Relaxed structures: In7P4AsSb2

In In7P4AsSb2, one P atom in 12 (site 2 of 4) was replaced by N or Te. All runs used one cell of 42 atoms, in which the atoms and the lattice relaxed.

In7P4AsSb2 (Cm), relaxed in r2SCAN:
{"group": "Cm", "cell": {"a": 18.805, "b": 4.326, "c": 10.593, "beta": 111.89}, "sites": [["As", "2a", 0.2093, 0.5, 0.8794], ["In", "2a", 0.0631, 0.5, 0.7084], ["In", "2a", 0.1483, 0, 0.4551], ["In", "2a", 0.214, 0.5, 0.1293], ["In", "2a", 0.2852, 0, 0.8576], ["In", "2a", 0.3565, 0.5, 0.5831], ["In", "2a", 0.4438, 0, 0.2805], ["In", "2a", 0.4896, 0.5, 0.985], ["P", "2a", 0.0769, 0.5, 0.475], ["P", "2a", 0.2895, 0, 0.6178], ["P", "2a", 0.4255, 0, 0.026], ["P", "2a", 0.4973, 0.5, 0.7478], ["Sb", "2a", 0.1379, 0, 0.183], ["Sb", "2a", 0.363, 0.5, 0.3222]]}

In7P4AsSb2 (Cm), relaxed in PBEsol:
{"group": "Cm", "cell": {"a": 18.772, "b": 4.294, "c": 10.559, "beta": 111.99}, "sites": [["As", "2a", 0.2089, 0.5, 0.8783], ["In", "2a", 0.0626, 0.5, 0.7078], ["In", "2a", 0.1485, 0, 0.4562], ["In", "2a", 0.2143, 0.5, 0.1286], ["In", "2a", 0.2854, 0, 0.8578], ["In", "2a", 0.3563, 0.5, 0.5835], ["In", "2a", 0.4445, 0, 0.2799], ["In", "2a", 0.4897, 0.5, 0.9847], ["P", "2a", 0.0768, 0.5, 0.475], ["P", "2a", 0.2896, 0, 0.6181], ["P", "2a", 0.4256, 0, 0.026], ["P", "2a", 0.4971, 0.5, 0.7476], ["Sb", "2a", 0.1378, 0, 0.1838], ["Sb", "2a", 0.3629, 0.5, 0.3225]]}

In7P4AsSb2 (Cm), relaxed in r2SCAN+D4:
{"group": "Cm", "cell": {"a": 18.739, "b": 4.311, "c": 10.556, "beta": 111.88}, "sites": [["As", "2a", 0.2092, 0.5, 0.8791], ["In", "2a", 0.063, 0.5, 0.7083], ["In", "2a", 0.1484, 0, 0.4554], ["In", "2a", 0.214, 0.5, 0.1293], ["In", "2a", 0.2851, 0, 0.8576], ["In", "2a", 0.3564, 0.5, 0.5829], ["In", "2a", 0.444, 0, 0.2804], ["In", "2a", 0.4896, 0.5, 0.9849], ["P", "2a", 0.077, 0.5, 0.4751], ["P", "2a", 0.2896, 0, 0.6179], ["P", "2a", 0.4254, 0, 0.0259], ["P", "2a", 0.4973, 0.5, 0.7478], ["Sb", "2a", 0.1378, 0, 0.1832], ["Sb", "2a", 0.3631, 0.5, 0.3222]]}

In7P4AsSb2 (Cm), relaxed in HSE06:
{"group": "Cm", "cell": {"a": 18.803, "b": 4.318, "c": 10.593, "beta": 111.92}, "sites": [["As", "2a", 0.2095, 0.5, 0.8797], ["In", "2a", 0.0632, 0.5, 0.7083], ["In", "2a", 0.1481, 0, 0.4546], ["In", "2a", 0.2141, 0.5, 0.1296], ["In", "2a", 0.2854, 0, 0.8574], ["In", "2a", 0.3565, 0.5, 0.5832], ["In", "2a", 0.4436, 0, 0.2804], ["In", "2a", 0.4899, 0.5, 0.9851], ["P", "2a", 0.0767, 0.5, 0.4747], ["P", "2a", 0.2893, 0, 0.6175], ["P", "2a", 0.4256, 0, 0.0262], ["P", "2a", 0.4972, 0.5, 0.7478], ["Sb", "2a", 0.138, 0, 0.1829], ["Sb", "2a", 0.363, 0.5, 0.3226]]}

In7P4AsSb2 (Cm), relaxed in r2SCAN0:
{"group": "Cm", "cell": {"a": 18.696, "b": 4.294, "c": 10.533, "beta": 111.92}, "sites": [["As", "2a", 0.2094, 0.5, 0.8798], ["In", "2a", 0.0634, 0.5, 0.7085], ["In", "2a", 0.1482, 0, 0.4544], ["In", "2a", 0.2142, 0.5, 0.1296], ["In", "2a", 0.2852, 0, 0.8575], ["In", "2a", 0.3565, 0.5, 0.583], ["In", "2a", 0.4436, 0, 0.2805], ["In", "2a", 0.4898, 0.5, 0.9852], ["P", "2a", 0.0768, 0.5, 0.4748], ["P", "2a", 0.2893, 0, 0.6176], ["P", "2a", 0.4255, 0, 0.0262], ["P", "2a", 0.4973, 0.5, 0.7479], ["Sb", "2a", 0.1379, 0, 0.1827], ["Sb", "2a", 0.3629, 0.5, 0.3225]]}

N substituting for P (site 2 of 4) in In7P4AsSb2 (Cm), 1 in 12, relaxed in r2SCAN:
42
Lattice="-3.9471 0 9.7657 -9.3588 -6.4259 0.0063 9.3588 -6.426 -0.0063" pbc="T T T"
In 0.296 -8.307 0.115
In -9.223 -6.426 0.121
In 0.296 -4.544 0.115
As 4.894 -8.517 1.141
As 4.894 -4.335 1.141
In 3.22 -6.426 1.186
As -4.391 -6.426 1.252
In -5.914 -8.574 1.39
In -5.914 -4.278 1.39
P -0.921 -8.536 2.4
P -10.307 -6.426 2.44
P -0.921 -4.316 2.4
In -2.343 -10.702 2.782
In -2.343 -2.15 2.782
In -2.309 -6.426 2.937
P 2.393 -6.426 3.641
P -6.943 -8.583 3.751
P -6.943 -4.269 3.751
In 0.999 -8.55 4.093
In -8.321 -6.426 4.068
In 0.999 -4.302 4.093
P -3.498 -10.693 5.089
P -3.498 -2.159 5.089
In 4.439 -6.426 5.207
In -4.922 -8.544 5.32
P -3.444 -6.426 5.259
In -4.922 -4.308 5.32
Sb -9.463 -6.426 6.632
Sb -0.127 -8.532 6.681
Sb -0.127 -4.32 6.681
In -1.806 -10.706 7.03
In -1.806 -2.146 7.03
In -1.852 -6.426 7.38
Sb 3.573 -6.426 7.897
Sb -5.733 -8.518 8.008
Sb -5.733 -4.334 8.008
In 1.965 -8.598 8.514
In 1.965 -4.254 8.514
In -7.462 -6.426 8.554
P -2.469 -10.639 9.512
N -2.455 -6.426 9.54
P -2.469 -2.213 9.512

N substituting for P (site 2 of 4) in In7P4AsSb2 (Cm), 1 in 12, relaxed in PBEsol:
42
Lattice="-3.9258 0 9.713 -9.3093 -6.3935 0.0059 9.3093 -6.3935 -0.0059" pbc="T T T"
In 0.294 -8.265 0.115
In -9.176 -6.393 0.118
In 0.294 -4.522 0.115
As 4.87 -8.472 1.142
As 4.87 -4.315 1.142
In 3.203 -6.393 1.178
As -4.364 -6.393 1.259
In -5.884 -8.531 1.378
In -5.884 -4.256 1.378
P -0.916 -8.494 2.386
P -10.252 -6.393 2.427
P -0.916 -4.293 2.386
In -2.324 -10.648 2.771
In -2.324 -2.139 2.771
In -2.287 -6.393 2.931
P 2.376 -6.393 3.618
P -6.911 -8.54 3.727
P -6.911 -4.247 3.727
In -8.276 -6.393 4.047
In 0.993 -8.507 4.073
In 0.993 -4.28 4.073
P -3.48 -10.638 5.061
P -3.48 -2.149 5.061
P -3.423 -6.393 5.237
In 4.417 -6.393 5.166
In -4.895 -8.5 5.281
In -4.895 -4.287 5.281
Sb -0.128 -8.488 6.648
Sb -9.414 -6.393 6.599
Sb -0.128 -4.299 6.648
In -1.803 -10.652 6.993
In -1.803 -2.135 6.993
In -1.847 -6.393 7.344
Sb 3.558 -6.393 7.844
Sb -5.698 -8.472 7.957
Sb -5.698 -4.315 7.957
In 1.96 -8.556 8.47
In -7.423 -6.393 8.515
In 1.96 -4.231 8.47
P -2.462 -10.584 9.461
N -2.443 -6.393 9.491
P -2.462 -2.203 9.461

N substituting for P (site 2 of 4) in In7P4AsSb2 (Cm), 1 in 12, relaxed in r2SCAN+D4:
42
Lattice="-3.9328 0 9.7318 -9.3255 -6.4033 0.006 9.3255 -6.4033 -0.006" pbc="T T T"
In 0.297 -8.278 0.116
In -9.19 -6.403 0.12
In 0.297 -4.528 0.116
As 4.877 -8.485 1.14
As 4.877 -4.321 1.14
In 3.21 -6.403 1.181
As -4.373 -6.403 1.252
In -5.892 -8.544 1.385
In -5.892 -4.263 1.385
P -0.918 -8.506 2.391
P -10.271 -6.403 2.431
P -0.918 -4.3 2.391
In -2.333 -10.664 2.772
In -2.333 -2.143 2.772
In -2.298 -6.403 2.929
P 2.382 -6.403 3.627
P -6.921 -8.553 3.737
P -6.921 -4.254 3.737
In 0.994 -8.52 4.081
In -8.292 -6.403 4.055
In 0.994 -4.287 4.081
P -3.486 -10.655 5.069
P -3.486 -2.152 5.069
P -3.431 -6.403 5.241
In 4.422 -6.403 5.183
In -4.905 -8.514 5.299
In -4.905 -4.293 5.299
Sb -9.43 -6.403 6.61
Sb -0.127 -8.502 6.659
Sb -0.127 -4.305 6.659
In -1.804 -10.669 7.005
In -1.804 -2.138 7.005
In -1.849 -6.403 7.354
Sb 3.564 -6.403 7.866
Sb -5.709 -8.488 7.979
Sb -5.709 -4.319 7.979
In 1.96 -8.567 8.485
In -7.435 -6.403 8.527
In 1.96 -4.239 8.485
P -2.461 -10.601 9.48
N -2.445 -6.403 9.508
P -2.461 -2.205 9.48

N substituting for P (site 2 of 4) in In7P4AsSb2 (Cm), 1 in 12, relaxed in HSE06:
42
Lattice="-3.9151 0 9.7357 -9.303 -6.4397 -0.0019 9.303 -6.4397 0.0019" pbc="T T T"
In 0.287 -8.322 0.11
In -9.172 -6.44 0.104
In 0.287 -4.557 0.11
As 4.864 -8.539 1.134
As 4.864 -4.34 1.134
As -4.367 -6.44 1.234
In 3.209 -6.44 1.191
In -5.881 -8.59 1.382
In -5.881 -4.289 1.382
P -0.917 -8.552 2.396
P -10.242 -6.44 2.423
P -0.917 -4.327 2.396
In -2.329 -10.728 2.773
In -2.329 -2.152 2.773
In -2.299 -6.44 2.929
P 2.38 -6.44 3.638
P -6.901 -8.601 3.741
P -6.901 -4.278 3.741
In 0.993 -8.567 4.09
In -8.272 -6.44 4.06
In 0.993 -4.313 4.09
P -3.475 -10.715 5.072
P -3.475 -2.165 5.072
P -3.421 -6.44 5.248
In 4.425 -6.44 5.199
In -4.884 -8.562 5.308
In -4.884 -4.317 5.308
Sb -9.417 -6.44 6.609
Sb -0.125 -8.555 6.67
Sb -0.125 -4.325 6.67
In -1.776 -10.727 7.005
In -1.776 -2.153 7.005
In -1.809 -6.44 7.355
Sb 3.555 -6.44 7.876
Sb -5.697 -8.535 7.983
Sb -5.697 -4.345 7.983
In 1.981 -8.615 8.482
In -7.401 -6.44 8.507
In 1.981 -4.265 8.482
P -2.453 -10.656 9.483
N -2.43 -6.44 9.515
P -2.453 -2.223 9.483

N substituting for P (site 2 of 4) in In7P4AsSb2 (Cm), 1 in 12, relaxed in r2SCAN0:
42
Lattice="-3.8952 0 9.6844 -9.2557 -6.4025 -0.0018 9.2557 -6.4025 0.0018" pbc="T T T"
In 0.29 -8.274 0.11
In -9.124 -6.403 0.104
In 0.29 -4.531 0.11
As 4.838 -8.489 1.127
As 4.838 -4.316 1.127
As -4.344 -6.403 1.229
In 3.194 -6.403 1.183
In -5.847 -8.541 1.376
In -5.847 -4.264 1.376
P -0.913 -8.503 2.381
P -10.193 -6.403 2.409
P -0.913 -4.302 2.381
In -2.319 -10.665 2.754
In -2.319 -2.14 2.754
In -2.289 -6.403 2.912
P 2.366 -6.403 3.616
P -6.867 -8.552 3.721
P -6.867 -4.253 3.721
In -8.231 -6.403 4.039
In 0.986 -8.518 4.071
In 0.986 -4.287 4.071
P -3.458 -10.653 5.043
P -3.458 -2.152 5.043
P -3.404 -6.403 5.221
In 4.399 -6.403 5.171
In -4.862 -8.513 5.284
In -4.862 -4.292 5.284
Sb -0.124 -8.507 6.635
Sb -9.366 -6.403 6.575
Sb -0.124 -4.298 6.635
In -1.769 -10.667 6.966
In -1.769 -2.138 6.966
In -1.801 -6.403 7.314
Sb 3.539 -6.403 7.835
Sb -5.667 -8.487 7.945
Sb -5.667 -4.318 7.945
In 1.969 -8.564 8.438
In 1.969 -4.241 8.438
In -7.363 -6.403 8.465
P -2.437 -10.596 9.434
P -2.437 -2.209 9.434
N -2.415 -6.403 9.463

Te substituting for P (site 2 of 4) in In7P4AsSb2 (Cm), 1 in 12, relaxed in r2SCAN:
42
Lattice="-3.9711 -0.0158 9.9043 -9.4742 -6.5835 -0.0068 9.4412 -6.5359 0.0145" pbc="T T T"
In -0.045 -8.986 0.182
In -9.334 -6.58 0.173
In -0.033 -4.126 0.178
As 5.039 -8.78 1.219
As -4.475 -6.576 1.158
As 5.049 -4.325 1.217
In -5.981 -8.754 1.43
In -5.971 -4.391 1.427
In 3.697 -6.549 1.633
P -0.982 -8.762 2.547
P -10.42 -6.589 2.511
P -0.968 -4.369 2.543
In -2.389 -6.562 2.82
In -2.364 -10.944 2.933
In -2.342 -2.182 2.928
P -7.006 -8.754 3.788
P -6.995 -4.405 3.785
P 2.453 -6.556 3.864
In 1.072 -8.763 4.122
In -8.408 -6.576 4.128
In 1.084 -4.342 4.12
P -3.609 -6.573 5.108
P -3.576 -10.96 5.218
P -3.554 -2.187 5.214
In -4.979 -8.778 5.387
In -4.969 -4.361 5.385
In 4.476 -6.546 5.47
Sb -0.109 -8.806 6.692
Sb -9.581 -6.594 6.699
Sb -0.097 -4.337 6.689
In -1.717 -6.567 6.803
In -1.834 -10.957 7.129
In -1.811 -2.176 7.124
Sb -5.931 -8.784 8.065
Sb 3.587 -6.562 8.148
Sb -5.918 -4.388 8.063
In 1.912 -8.72 8.63
In -7.538 -6.582 8.609
In 1.924 -4.397 8.628
Te -2.464 -6.577 9.633
P -2.446 -2.156 9.649
P -2.469 -10.996 9.654

Te substituting for P (site 2 of 4) in In7P4AsSb2 (Cm), 1 in 12, relaxed in PBEsol:
42
Lattice="-3.9505 -0.0033 9.8458 -9.4126 -6.533 -0.0101 9.4057 -6.523 0.0116" pbc="T T T"
In -0.026 -8.941 0.175
In -9.271 -6.532 0.17
In -0.024 -4.113 0.175
As 5.035 -8.746 1.213
As -4.438 -6.532 1.154
As 5.037 -4.308 1.212
In -5.934 -8.702 1.416
In -5.932 -4.359 1.415
In 3.69 -6.526 1.616
P -0.958 -8.713 2.531
P -10.354 -6.534 2.495
P -0.955 -4.345 2.531
In -2.358 -6.528 2.806
In -2.322 -10.888 2.914
In -2.318 -2.17 2.913
P -6.957 -8.695 3.761
P 2.446 -6.527 3.837
P -6.955 -4.369 3.76
In 1.085 -8.726 4.096
In -8.351 -6.532 4.101
In 1.088 -4.327 4.096
P -3.583 -6.531 5.075
P -3.538 -10.897 5.182
P -3.534 -2.165 5.181
In -4.935 -8.729 5.343
In -4.933 -4.331 5.342
In 4.466 -6.525 5.423
Sb -0.092 -8.757 6.652
Sb -9.522 -6.535 6.658
Sb -0.09 -4.303 6.651
In -1.699 -6.53 6.763
In -1.81 -10.899 7.084
In -1.805 -2.159 7.083
Sb -5.882 -8.72 8.006
Sb -5.879 -4.347 8.005
Sb 3.589 -6.529 8.09
In 1.925 -8.677 8.576
In -7.486 -6.533 8.556
In 1.927 -4.378 8.576
P -2.435 -10.93 9.593
Te -2.44 -6.532 9.572
P -2.43 -2.132 9.592

Te substituting for P (site 2 of 4) in In7P4AsSb2 (Cm), 1 in 12, relaxed in r2SCAN+D4:
42
Lattice="-3.9553 -0.015 9.8694 -9.438 -6.5595 -0.0079 9.4068 -6.5144 0.0152" pbc="T T T"
In -0.044 -8.954 0.182
In -9.296 -6.556 0.172
In -0.032 -4.113 0.178
As 5.024 -8.751 1.217
As -4.456 -6.552 1.155
As 5.034 -4.31 1.215
In -5.956 -8.723 1.424
In -5.946 -4.375 1.42
In 3.687 -6.527 1.628
P -0.977 -8.73 2.539
P -10.38 -6.565 2.502
P -0.964 -4.354 2.536
In -2.377 -6.539 2.81
In -2.351 -10.905 2.923
In -2.329 -2.174 2.918
P -6.98 -8.722 3.773
P 2.442 -6.533 3.85
P -6.97 -4.389 3.77
In 1.07 -8.733 4.109
In -8.375 -6.553 4.113
In 1.081 -4.327 4.107
P -3.597 -6.549 5.088
P -3.563 -10.921 5.198
P -3.542 -2.178 5.193
In -4.96 -8.747 5.364
In 4.459 -6.524 5.449
In -4.95 -4.345 5.362
Sb -0.108 -8.776 6.669
Sb -9.546 -6.57 6.674
Sb -0.097 -4.32 6.667
In -1.713 -6.544 6.78
In -1.83 -10.918 7.104
In -1.808 -2.168 7.099
Sb -5.904 -8.752 8.033
Sb -5.892 -4.372 8.032
Sb 3.578 -6.54 8.119
In 1.907 -8.69 8.6
In -7.509 -6.558 8.578
In 1.918 -4.382 8.598
P -2.456 -10.956 9.621
Te -2.451 -6.554 9.6
P -2.434 -2.148 9.616

Te substituting for P (site 2 of 4) in In7P4AsSb2 (Cm), 1 in 12, relaxed in HSE06:
42
Lattice="-3.9738 0.0044 9.9057 -9.4583 -6.5362 -0.0112 9.4675 -6.5496 0.0091" pbc="T T T"
In -0.02 -8.967 0.173
In -9.325 -6.537 0.165
In -0.024 -4.122 0.175
As 5.064 -8.766 1.211
As -4.459 -6.538 1.153
As 5.061 -4.324 1.211
In -5.967 -8.715 1.424
In -5.969 -4.364 1.424
In 3.709 -6.546 1.625
P -0.95 -8.733 2.538
P -10.401 -6.535 2.506
P -0.954 -4.349 2.539
In -2.373 -6.542 2.817
In -2.335 -10.912 2.924
In -2.341 -2.172 2.925
P -6.975 -8.706 3.786
P -6.978 -4.368 3.787
P 2.48 -6.544 3.861
In 1.1 -8.75 4.113
In -8.391 -6.538 4.12
In 1.097 -4.339 4.114
P -3.582 -6.539 5.111
P -3.536 -10.913 5.216
P -3.542 -2.165 5.217
In -4.953 -8.743 5.389
In -4.956 -4.337 5.39
In 4.502 -6.547 5.468
Sb -0.075 -8.77 6.684
Sb -9.558 -6.533 6.692
Sb -0.078 -4.31 6.685
In -1.69 -6.541 6.801
In -1.793 -10.921 7.122
In -1.799 -2.161 7.124
Sb -5.906 -8.728 8.063
Sb 3.607 -6.542 8.142
Sb -5.91 -4.343 8.064
In 1.938 -8.699 8.626
In -7.526 -6.537 8.608
In 1.935 -4.388 8.626
P -2.438 -10.947 9.642
Te -2.447 -6.538 9.622
P -2.445 -2.131 9.643
